Computed properties of WGa2 (Cmcm)

WGa2 was built from WAl2 (Cmcm) by replacing Al by Ga.

Method
r2SCAN: meta-GGA DFT (our DFT code), gave the structure
HSE06: hybrid DFT (our DFT code), relaxed for itself
PBEsol: plane-wave DFT (our DFT code), relaxed for itself
HSE12s: hybrid DFT (our DFT code), relaxed for itself

Computing times, on virtual CPUs of a shared AMD EPYC server
Method | k-points | One run
r2SCAN (our DFT code) | 10×10×10 | 73 s on 1 CPU
r2SCAN (VASP) | 10×10×10 | not given
PBEsol (our DFT code) | 10×10×10 | 52 s on 1 CPU
LAK (VASP) | 10×10×10 | not given
MS-B86bl (VASP) | 10×10×10 | not given
HSE12s (our DFT code) | 8×8×8 | 2.1 min on 6 CPUs
HSE06 (our DFT code) | 8×8×8 | 86 s on 6 CPUs
One run is the wall time to compute the 6-atom cell from scratch, at fixed geometry with those k-points, plus any analysis of its bands, orbitals and charges, which differs between methods.

HSE06 tends to make a metal's bands too wide and its moments too large, so a GGA is often nearer to measurement. HSE12s tends to make a metal's bands too wide and its moments too large, so a GGA is often nearer to measurement. HSE12s is a refit of the screened hybrid HSE06, with more exact exchange of half the range. The density of states is a broadened average over interpolated bands, and can be 20% or more from the value at the Fermi level itself.

Structure
data_WGa2
_symmetry_space_group_name_H-M 'Cmcm'
_symmetry_Int_Tables_number 63
_cell_length_a 3.634
_cell_length_b 13.647
_cell_length_c 3.645
_cell_angle_alpha 90
_cell_angle_beta 90
_cell_angle_gamma 90
loop_
_atom_site_label
_atom_site_fract_x
_atom_site_fract_y
_atom_site_fract_z
Ga1 0 0.4348 0.25
Ga2 0 0.7483 0.25
W1 0 0.0995 0.25

Properties
Property | r2SCAN | HSE06 | PBEsol | HSE12s
Formation energy (eV/atom) | 0.051 | 0.041 | 0.021 | n/a
Volume per atom (Å³) | 15.07 | 15.08 | 14.90 | 15.04
Bulk modulus (GPa) | n/a | 180 | 179 | 183
Density of states at E_F (states/eV per atom) | 0.24 | 0.16 | 0.26 | 0.16
Shear modulus (GPa) | n/a | 117 | 108 | 120
Debye temperature from elasticity (K) | n/a | 420 | 403 | 424
Highest phonon at Γ (cm⁻¹) | 279 | 280 | 278 | 282

It has no band gap in r2SCAN, and the states at the Fermi level are mainly W d. It has none in HSE12s or HSE06 either. The machine-learned potential MACE-MPA-0 has no result, as it relaxes the crystal to another structure.

Stability
At 0 K, r2SCAN finds no imaginary vibration at the zone centre. In r2SCAN it is unstable against its elements.